Monoclinic Ir2Cu from first principles

Ir2Cu was built from Co2Cu (P2/m; itself made from Co by substitution) by replacing Co by Ir.

VASP relaxed the cell in PBEsol, with PBE PAW potentials (Cu, Ir), a 500 eV cutoff, Gaussian smearing of 0.1 eV. A copy was also relaxed with the machine-learned potential MACE-MPA-0.

Computing times, on virtual CPUs of a shared Intel Xeon server
Method | k-points | One run
PBEsol (VASP) | 9×17×7 | 1.9 min on 4 CPUs
MACE-MPA-0 | n/a | under 1 s on 1 CPU
One run is the wall time to compute the 6-atom cell from scratch, at fixed geometry with those k-points, plus any analysis of its bands, orbitals and charges, which differs between methods.

The density of states is a broadened average over interpolated bands, and can be 20% or more from the value at the Fermi level itself.

Method | Formation energy (eV/atom) | Volume per atom (Å³) | Bulk modulus (GPa) | Density of states at E_F (states/eV per atom)
PBEsol | 0.168 | 13.40 | n/a | 1.17
MACE-MPA-0 | 0.141 | 13.72 | 276 | n/a

It has no band gap in PBEsol, and the states at the Fermi level are mainly Ir d.

At 0 K, MACE-MPA-0 finds no imaginary vibration in a supercell of 48 atoms. In PBEsol it is unstable against its elements.

The crystal is monoclinic (P2/m). Its primitive cell in JSON:
{"lattice_angstrom": [[4.6253, 0.0, -0.0056], [0.0, 2.6769, 0.0], [-0.0081, 0.0, 6.4922]], "species": ["Ir", "Ir", "Ir", "Ir", "Cu", "Cu"], "fractional": [[0.846, 0.0, 0.8354], [0.154, 0.0, 0.1646], [0.5, 0.0, 0.5], [0.0, 0.5, 0.5], [0.3464, 0.5, 0.8359], [0.6536, 0.5, 0.1641]]}